Relaxed structures: WMo3S2Te6

One point defect at a time was put into WMo3S2Te6: Mo vacancy (site 1 of 3); Te vacancy (site 1 of 6). The perfect cell has 24 atoms. Its lattice was held, and the atoms relaxed.

A neutral Mo vacancy (site 1 of 3) in WMo3S2Te6 (Pm), 24-atom cell, relaxed in r2SCAN+D3(BJ):
23
Lattice="0 -6.7863 0 -6.1968 3.3931 0.0188 0.9689 3.3931 -13.5912" pbc="T T T"
W -0.14 -1.697 -13.353
W -0.146 1.697 -13.366
Mo -4.03 0.002 -13.198
Mo -4.03 3.391 -13.198
S -1.522 0 -12.17
S -1.522 3.393 -12.17
S -4.643 1.697 -11.613
S -4.673 5.09 -11.623
Te -2.284 -1.697 -9.063
Te -1.577 1.697 -9.086
Te -5.326 0.129 -8.363
Te -5.326 3.264 -8.363
Mo -1.602 -3.319 -7.027
Mo -1.602 -0.074 -7.027
Mo -3.871 -1.697 -6.9
Te -0.101 -5.09 -5.467
Te -0.294 -1.697 -5.291
Te -3.249 -3.415 -4.924
Te -3.249 0.022 -4.924
Te -0.438 -3.396 -1.755
Te -0.438 0.003 -1.755
Te -3.498 -1.697 -1.287
Te -3.492 1.697 -1.275

A neutral Mo vacancy (site 1 of 3) in WMo3S2Te6 (Pm), 24-atom cell, relaxed in rVV10:
23
Lattice="0 -6.8955 0 -6.2994 3.4478 0.0021 0.9481 3.4478 -13.668" pbc="T T T"
W -0.171 -1.724 -13.425
W -0.176 1.724 -13.439
Mo -4.126 0.002 -13.281
Mo -4.126 3.445 -13.281
S -1.577 0 -12.237
S -1.577 3.448 -12.237
S -4.751 1.724 -11.676
S -4.782 5.172 -11.687
Te -1.693 1.724 -9.153
Te -2.341 -1.724 -9.147
Te -5.428 0.132 -8.448
Te -5.428 3.315 -8.448
Mo -1.652 -3.363 -7.069
Mo -1.652 -0.085 -7.069
Mo -3.955 -1.724 -6.947
Te -0.131 -5.172 -5.484
Te -0.299 -1.724 -5.312
Te -3.338 -3.473 -4.938
Te -3.338 0.025 -4.938
Te -0.43 -3.451 -1.788
Te -0.43 0.003 -1.788
Te -3.55 -1.724 -1.323
Te -3.543 1.724 -1.31

A neutral Te vacancy (site 1 of 6) in WMo3S2Te6 (Pm), 24-atom cell, relaxed in r2SCAN+D3(BJ):
23
Lattice="0 -6.7863 0 -6.1968 3.3931 0.0188 0.9689 3.3931 -13.5912" pbc="T T T"
W -0.014 -1.697 -13.305
W -0.021 1.697 -13.315
Mo -3.898 0.005 -13.16
Mo -3.898 3.388 -13.16
S -1.384 0.003 -12.106
S -1.384 3.39 -12.106
S -4.51 1.697 -11.571
S -4.536 5.09 -11.591
Te -2.303 -1.697 -9.039
Te -5.504 -0.03 -8.499
Te -5.504 3.423 -8.499
Mo -1.722 -3.439 -7.062
Mo -1.722 0.046 -7.062
Mo -3.931 -1.697 -6.885
Mo -3.935 1.697 -6.906
Te -0.169 -5.09 -5.489
Te -0.232 -1.697 -5.535
Te -3.324 -3.399 -4.903
Te -3.324 0.005 -4.903
Te -0.316 -3.396 -1.711
Te -0.316 0.002 -1.711
Te -3.364 -1.697 -1.24
Te -3.358 1.697 -1.23

A neutral Te vacancy (site 1 of 6) in WMo3S2Te6 (Pm), 24-atom cell, relaxed in rVV10:
23
Lattice="0 -6.8955 0 -6.2994 3.4478 0.0021 0.9481 3.4478 -13.668" pbc="T T T"
W -0.049 -1.724 -13.379
W -0.055 1.724 -13.389
Mo -3.999 0.006 -13.243
Mo -3.999 3.442 -13.243
S -1.439 0.004 -12.169
S -1.439 3.444 -12.169
S -4.649 5.172 -11.656
S -4.622 1.724 -11.635
Te -2.359 -1.724 -9.125
Te -5.611 -0.028 -8.586
Te -5.611 3.476 -8.586
Mo -1.78 -3.494 -7.112
Mo -1.78 0.046 -7.112
Mo -4 1.724 -6.955
Mo -4.017 -1.724 -6.935
Te -0.259 -1.724 -5.554
Te -0.199 -5.172 -5.506
Te -3.405 -3.451 -4.91
Te -3.405 0.003 -4.91
Te -0.31 -3.45 -1.747
Te -0.31 0.002 -1.747
Te -3.418 -1.724 -1.274
Te -3.412 1.724 -1.264
